HfTaPd10 (C2/m)

This crystal was modelled from TaPd5 (Cmmm) by replacing 50% of the Ta by Hf in an ordered pattern.

The geometry is from r2SCAN (our DFT code, 500 eV cutoff) under symmetry constraints. Values from the hybrid HSE06 (our DFT code), PBEsol (our DFT code) and the machine-learned potential PET-MAD-S 1.6 follow a separate relaxation.

Computing times, on virtual CPUs of a shared AMD EPYC server
Method | k-points | One run
r2SCAN (our DFT code) | 6×6×5 | 2.2 min on 1 CPU
PBEsol (our DFT code) | 6×6×5 | 85 s on 1 CPU
TM (VASP) | 6×6×5 | not given
r2SCAN+SOC (our DFT code) | 6×6×5 | 91 s on 4 CPUs
HSE06 (our DFT code) | 6×6×5 | 84 s on 8 CPUs
PET-MAD-S 1.6 | n/a | under 1 s on 1 CPU
One run is the wall time to compute the 12-atom cell from scratch, at fixed geometry with those k-points, plus any analysis of its bands, orbitals and charges, which differs between methods.

HSE06 tends to make a metal's bands too wide and its moments too large, so a GGA is often nearer to measurement. The density of states is a broadened average over interpolated bands, and can be 20% or more from the value at the Fermi level itself.

The crystal is monoclinic (C2/m). Its primitive cell in POSCAR format:
HfTaPd10
1.0
3.9793 0.0005 3.9797
-3.9793 -0.0005 3.9797
1.9889 -5.8178 0
Pd Hf Ta
10 1 1
Direct
0.5 0 0
0 0.5 0
0.1715 0.8285 0.3251
0.6667 0.3333 0.3205
0.3333 0.6667 0.6795
0.8285 0.1715 0.6749
0.3351 0.17 0.6704
0.83 0.6649 0.6704
0.6649 0.83 0.3296
0.17 0.3351 0.3296
0 0 0
0.5 0.5 0

At 0 K, r2SCAN finds no imaginary vibration at the zone centre.

Formation energy (eV/atom): r2SCAN gives −0.529, HSE06 gives −0.657, PBEsol gives −0.529, PET-MAD-S 1.6 gives −0.539
Volume per atom (Å³): r2SCAN gives 15.36, HSE06 gives 15.36, PBEsol gives 15.04, PET-MAD-S 1.6 gives 15.45
Bulk modulus (GPa): PBEsol gives 207, PET-MAD-S 1.6 gives 161
Density of states within 0.4 eV of E_F (states/eV per atom): r2SCAN gives 0.46, HSE06 gives 0.30, PBEsol gives 0.53
Shear modulus (GPa): PBEsol gives 82, PET-MAD-S 1.6 gives 66
Debye temperature from elasticity (K): PBEsol gives 339, PET-MAD-S 1.6 gives 305

It has no band gap in r2SCAN. It has none in HSE06 either.